Orthorhombic FeNiGe2 from first principles

The starting structure is that of NiGe (Pnma), with 1/2 of the Ni replaced by Fe in one ordered arrangement.

We optimised the atoms and lattice with plane-wave PBE in VASP, keeping the symmetry. We then ran rSCAN (VASP) on the result. For comparison we relaxed it with the machine-learned potential PET-OMat-S.

Computing times, on virtual CPUs of a shared server
Method | k-points | One run
PBE (VASP) | 12×7×7 | 2.7 min on 8 CPUs
rSCAN (VASP) | 12×7×7 | 4.6 min on 12 CPUs
PET-OMat-S | n/a | under 1 s on 1 CPU
One run is the wall time to compute the 8-atom cell from scratch, at fixed geometry with those k-points, plus any analysis of its bands, orbitals and charges, which differs between methods.

The density of states is a broadened average over interpolated bands, and can be 20% or more from the value at the Fermi level itself. The spins were started parallel, and another order may lie lower.

data_FeNiGe2
_symmetry_space_group_name_H-M 'Pmc21'
_symmetry_Int_Tables_number 26
_cell_length_a 3.275
_cell_length_b 6.032
_cell_length_c 5.514
_cell_angle_alpha 90
_cell_angle_beta 90
_cell_angle_gamma 90
loop_
_atom_site_label
_atom_site_fract_x
_atom_site_fract_y
_atom_site_fract_z
Fe1 0 0.0552 0.5049
Ni1 0.5 0.4389 0.4968
Ge1 0.5 0.1719 0.8081
Ge2 0 0.3224 0.1902

Property | Method and value
Formation energy (eV/atom) | PBE gives −0.177, PET-OMat-S gives −0.167
Spin moment per atom (μB) | PBE gives 0.26, rSCAN gives 0.41
Volume per atom (Å³) | PBE gives 13.61, PET-OMat-S gives 13.42
Bulk modulus (GPa) | PET-OMat-S gives 131
Density of states at E_F (states/eV per atom) | PBE gives 0.77, rSCAN gives 0.54

It has no band gap in PBE, and the states at the Fermi level are mainly Fe d.

At 0 K, PET-OMat-S finds no imaginary vibration in a supercell of 16 atoms.